Relaxed structures from a DFT study of Si on In's site in InP (F-43m)

They can include metastable forms, forms that only their symmetry keeps from distorting, and reference structures, such as a clean host or a free molecule. Many lattices were held, and may come from another functional.

A supercell with the defect (31 In, 32 P and 1 Si atoms, charge +1), relaxed in r2SCAN:
64
Lattice="0 11.8937 0 -11.8937 0 0 0 0 11.8937" pbc="T T T"
Si -0.001 -0.001 0.001
In -2.939 2.937 0.03
In -5.948 5.946 0.002
In -0.001 5.946 0.001
In -8.956 8.954 0.03
In -5.948 11.893 0.001
P -10.556 1.337 1.335
P -1.335 10.559 1.335
P -4.466 1.487 1.485
P -7.461 4.433 1.473
P -1.485 4.468 1.485
P -10.407 7.428 1.485
P -4.431 7.463 1.473
P -7.426 10.409 1.485
In -2.94 0.028 2.94
In -0.03 2.937 2.939
In -11.865 8.955 2.939
In -8.956 11.864 2.94
In -5.956 2.975 2.977
In -8.919 5.937 2.977
In -2.977 5.954 2.977
In -5.939 8.917 2.977
P -7.46 1.475 4.431
P -10.419 4.433 4.431
P -1.473 7.463 4.431
P -4.432 10.421 4.431
P -1.485 1.487 4.466
P -4.459 4.461 4.459
P -7.433 7.435 4.459
P -10.407 10.409 4.465
In -5.948 -0.001 5.949
In -0.001 -0.001 5.948
In -8.919 2.975 5.94
In -5.948 5.946 5.948
In -0.001 5.946 5.948
In -2.977 8.917 5.939
In -2.977 2.975 5.956
In -8.919 8.917 5.956
P -10.407 1.487 7.426
P -7.433 4.461 7.433
P -4.459 7.435 7.433
P -1.485 10.409 7.426
P -4.431 1.475 7.461
P -1.473 4.433 7.46
P -10.419 7.462 7.46
P -7.461 10.421 7.461
In -5.939 2.975 8.919
In -2.977 5.938 8.919
In -8.919 5.954 8.919
In -5.956 8.917 8.919
In -8.956 0.028 8.956
In -11.866 2.938 8.956
In -0.03 8.954 8.956
In -2.939 11.864 8.957
P -7.426 1.487 10.407
P -4.431 4.433 10.419
P -10.407 4.468 10.407
P -1.484 7.428 10.407
P -7.46 7.462 10.419
P -4.466 10.409 10.407
P -1.335 1.337 10.557
P -10.557 10.559 10.557
In -8.957 2.937 11.865
In -2.939 8.954 11.866

A supercell with the defect (107 In, 108 P and 1 Si atoms, charge +1), relaxed in r2SCAN:
216
Lattice="0 17.8406 0 -17.8406 0 0 0 0 17.8406" pbc="T T T"
In -11.878 0.001 -0.001
In -5.963 0 0
Si 0 0 0
In -2.933 2.932 0.033
In -8.92 2.975 0
In -11.917 5.923 0
In -5.923 5.923 0
In 0.001 5.963 -0.001
In -14.866 8.92 0
In -8.92 8.92 -0.001
In -2.974 8.92 0
In -11.918 11.918 0
In -5.924 11.917 0
In 0 11.878 0
In -14.908 14.908 0.033
In -8.921 14.866 0
P -16.509 1.332 1.332
P -1.331 16.509 1.331
P -10.404 1.488 1.488
P -4.468 1.483 1.484
P -13.424 4.416 1.476
P -7.431 4.459 1.485
P -1.483 4.469 1.483
P -16.352 7.436 1.488
P -10.419 7.422 1.478
P -4.459 7.431 1.485
P -13.382 10.409 1.485
P -7.422 10.419 1.478
P -1.488 10.404 1.488
P -16.358 13.372 1.484
P -10.409 13.382 1.485
P -4.416 13.424 1.477
P -13.372 16.357 1.483
P -7.436 16.352 1.489
In -2.933 0.032 2.933
In -0.033 2.933 2.933
In -17.809 14.907 2.933
In -14.908 17.807 2.933
In -8.921 0 2.974
In -11.903 2.967 2.967
In -5.952 2.979 2.98
In -14.873 5.938 2.967
In -8.924 5.947 2.97
In -2.979 5.952 2.979
In -11.894 8.917 2.97
In -5.947 8.924 2.97
In 0 8.92 2.974
In -14.862 11.888 2.979
In -8.917 11.894 2.97
In -2.968 11.902 2.968
In -11.889 14.861 2.979
In -5.938 14.872 2.968
P -13.425 1.476 4.415
P -16.364 4.416 4.415
P -1.476 13.424 4.417
P -4.416 16.364 4.416
P -7.432 1.484 4.459
P -1.484 1.483 4.468
P -10.414 4.454 4.453
P -4.461 4.461 4.461
P -13.387 7.427 4.453
P -7.434 7.434 4.456
P -1.485 7.431 4.459
P -16.356 10.409 4.459
P -10.406 10.406 4.456
P -4.454 10.413 4.454
P -13.379 13.379 4.461
P -7.427 13.386 4.454
P -16.358 16.357 4.468
P -10.409 16.356 4.459
In -11.918 0 5.923
In -5.923 0 5.924
In -14.873 2.968 5.937
In -8.924 2.97 5.947
In -11.896 5.944 5.944
In 0 5.923 5.923
In -14.871 8.917 5.947
In -8.92 8.92 5.946
In -2.97 8.924 5.947
In -5.945 11.896 5.945
In 0 11.917 5.924
In -8.917 14.871 5.947
In -2.968 14.873 5.938
In 0 0 5.963
In -2.979 2.979 5.952
In -5.95 5.95 5.95
In -11.891 11.891 5.95
In -14.862 14.861 5.952
P -16.352 1.488 7.436
P -10.419 1.478 7.421
P -4.459 1.485 7.432
P -13.387 4.454 7.426
P -7.434 4.456 7.434
P -1.485 4.459 7.431
P -16.362 7.421 7.421
P -10.409 7.432 7.432
P -4.456 7.434 7.434
P -13.385 10.406 7.434
P -7.432 10.409 7.432
P -1.478 10.419 7.422
P -16.356 13.382 7.432
P -10.407 13.384 7.434
P -4.454 13.387 7.427
P -13.382 16.356 7.431
P -7.422 16.363 7.422
P -1.488 16.352 7.436
In -14.866 0 8.92
In -8.92 0.001 8.92
In -2.974 0 8.921
In -11.894 2.97 8.916
In -5.947 2.97 8.924
In 0 2.975 8.92
In -14.87 5.947 8.916
In -8.92 5.947 8.92
In -2.97 5.947 8.924
In -11.894 8.92 8.92
In -5.946 8.92 8.92
In 0.001 8.92 8.92
In -14.871 11.894 8.924
In -8.92 11.894 8.92
In -2.97 11.894 8.917
In -11.894 14.871 8.924
In -5.947 14.871 8.917
In 0 14.866 8.921
P -13.382 1.485 10.409
P -7.421 1.479 10.419
P -1.488 1.488 10.404
P -16.356 4.459 10.409
P -10.406 4.456 10.406
P -4.454 4.454 10.414
P -13.384 7.435 10.406
P -7.432 7.432 10.409
P -1.478 7.422 10.419
P -16.362 10.419 10.419
P -10.409 10.409 10.409
P -4.456 10.406 10.406
P -13.387 13.387 10.414
P -7.434 13.384 10.406
P -1.485 13.382 10.409
P -16.352 16.353 10.404
P -10.419 16.363 10.419
P -4.459 16.356 10.409
In -11.917 0 11.917
In -5.923 0 11.918
In 0.001 0.001 11.878
In -14.861 2.979 11.889
In -8.916 2.97 11.894
In -2.968 2.968 11.903
In -5.944 5.944 11.896
In 0 5.923 11.917
In -11.89 5.95 11.89
In -14.87 8.924 11.894
In -8.92 8.92 11.894
In -2.97 8.917 11.894
In -11.896 11.896 11.896
In -5.95 11.891 11.89
In 0 11.918 11.918
In -14.873 14.873 11.903
In -8.924 14.871 11.894
In -2.979 14.861 11.889
P -16.357 1.484 13.373
P -10.409 1.485 13.382
P -4.415 1.476 13.425
P -1.476 4.416 13.424
P -13.379 4.462 13.379
P -7.426 4.454 13.387
P -16.356 7.432 13.382
P -10.406 7.435 13.384
P -4.454 7.427 13.387
P -13.387 10.414 13.387
P -7.434 10.406 13.384
P -1.485 10.409 13.382
P -16.365 13.425 13.425
P -10.414 13.387 13.387
P -4.462 13.379 13.379
P -13.424 16.364 13.424
P -7.431 16.356 13.382
P -1.483 16.357 13.372
In -14.907 0.032 14.908
In -8.92 0 14.866
In -17.809 2.933 14.908
In -11.889 2.979 14.861
In -5.937 2.968 14.873
In -8.916 5.947 14.87
In -2.968 5.938 14.873
In -14.861 5.952 14.861
In -11.894 8.924 14.87
In -5.947 8.917 14.87
In 0 8.92 14.866
In -14.873 11.904 14.873
In -8.924 11.894 14.871
In -2.979 11.888 14.861
In -11.903 14.873 14.873
In -5.952 14.861 14.862
In -0.033 14.908 14.908
In -2.933 17.808 14.908
P -13.372 1.484 16.356
P -7.436 1.488 16.352
P -4.415 4.416 16.365
P -16.357 4.468 16.357
P -10.409 4.459 16.356
P -13.382 7.432 16.356
P -7.421 7.421 16.362
P -1.488 7.436 16.352
P -16.352 10.405 16.352
P -10.419 10.419 16.362
P -4.459 10.409 16.356
P -13.425 13.425 16.365
P -7.432 13.382 16.356
P -1.484 13.372 16.357
P -10.404 16.353 16.352
P -4.468 16.357 16.358
P -1.332 1.332 16.509
P -16.509 16.509 16.508
In -14.907 2.933 17.809
In -2.933 14.907 17.809

A supercell with the defect (31 In, 32 P and 1 Si atoms, charge +1), relaxed in HSE06 with r2SCAN's correction to the forces for the k-mesh:
64
Lattice="0 11.8446 0 -11.8446 0 0 0 0 11.8446" pbc="T T T"
In -5.923 -0.001 0.001
In -2.929 2.927 0.032
In -5.923 5.922 0.002
In -0.001 5.921 0.001
In -8.917 8.916 0.031
Si -0.001 11.843 0.002
P -10.508 1.336 1.335
P -1.336 10.509 1.336
P -4.448 1.481 1.479
P -7.43 4.415 1.466
P -1.479 4.449 1.479
P -10.364 7.397 1.478
P -4.413 7.431 1.467
P -7.395 10.366 1.479
In -2.93 0.03 2.93
In -0.031 2.927 2.929
In -11.815 8.916 2.929
In -8.917 11.814 2.929
In -5.932 2.963 2.964
In -8.882 5.913 2.964
In -2.964 5.93 2.964
In -5.914 8.88 2.964
P -7.429 1.469 4.414
P -1.479 1.48 4.448
P -10.376 4.416 4.414
P -4.441 4.443 4.44
P -7.402 7.404 4.44
P -1.467 7.431 4.413
P -10.364 10.366 4.448
P -4.414 10.377 4.414
In -5.924 -0.001 5.924
In -0.001 -0.001 5.924
In -8.882 2.963 5.914
In -2.965 2.963 5.932
In -5.923 5.922 5.923
In -0.001 5.922 5.923
In -8.882 8.88 5.931
In -2.964 8.88 5.914
P -10.364 1.481 7.395
P -4.413 1.468 7.429
P -7.402 4.442 7.402
P -1.467 4.415 7.43
P -10.376 7.431 7.429
P -4.441 7.404 7.402
P -7.43 10.378 7.429
P -1.478 10.365 7.395
In -8.918 0.03 8.918
In -11.814 2.927 8.918
In -5.914 2.963 8.882
In -8.881 5.93 8.882
In -2.964 5.913 8.882
In -5.932 8.88 8.882
In -0.031 8.915 8.918
In -2.928 11.813 8.918
P -7.395 1.481 10.364
P -10.364 4.45 10.364
P -4.414 4.415 10.376
P -7.429 7.431 10.376
P -1.479 7.397 10.364
P -4.448 10.366 10.364
P -1.335 1.337 10.508
P -10.508 10.51 10.508
In -8.918 2.927 11.814
In -2.929 8.916 11.815

A supercell with the defect (31 In, 32 P and 1 Si atoms, charge +1), relaxed in PBEsol with r2SCAN's correction to the forces for the k-mesh:
64
Lattice="0 11.8636 0 -11.8636 0 0 0 0 11.8636" pbc="T T T"
In -5.933 0.001 0
Si -0.001 -0.001 0.001
In -2.93 2.928 0.031
In -5.932 5.931 0.001
In 0 5.932 0
In -8.935 8.933 0.03
P -10.527 1.337 1.335
P -1.335 10.53 1.335
P -4.456 1.483 1.482
P -7.442 4.422 1.468
P -1.48 4.458 1.481
P -10.38 7.408 1.482
P -4.42 7.444 1.469
P -7.405 10.383 1.481
In -2.932 0.028 2.932
In -0.03 2.928 2.93
In -11.836 8.933 2.931
In -8.935 11.833 2.93
In -5.943 2.968 2.969
In -8.896 5.921 2.97
In -2.97 5.939 2.97
In -5.925 8.893 2.97
P -7.442 1.47 4.42
P -10.394 4.421 4.42
P -4.448 4.449 4.448
P -7.415 7.416 4.448
P -1.468 7.443 4.42
P -4.42 10.394 4.42
P -1.482 1.483 4.456
P -10.38 10.382 4.456
In -5.932 0 5.932
In -0.001 0 5.932
In -8.895 2.968 5.924
In -2.97 2.968 5.942
In -5.932 5.932 5.932
In 0.001 5.931 5.932
In -8.896 8.894 5.943
In -2.969 8.893 5.925
P -10.38 1.484 7.406
P -4.419 1.47 7.442
P -7.413 4.45 7.413
P -1.468 4.422 7.441
P -10.393 7.444 7.443
P -4.448 7.416 7.415
P -7.442 10.396 7.442
P -1.481 10.382 7.406
In -8.935 0.028 8.934
In -11.836 2.929 8.935
In -5.922 2.968 8.895
In -8.894 5.94 8.895
In -2.97 5.921 8.896
In -5.943 8.894 8.896
In -0.03 8.933 8.935
In -2.93 11.833 8.935
P -7.406 1.484 10.379
P -4.419 4.421 10.394
P -10.38 4.458 10.379
P -7.442 7.444 10.394
P -1.482 7.408 10.38
P -4.456 10.382 10.38
P -1.335 1.337 10.527
P -10.527 10.529 10.527
In -8.935 2.929 11.836
In -2.931 8.933 11.836
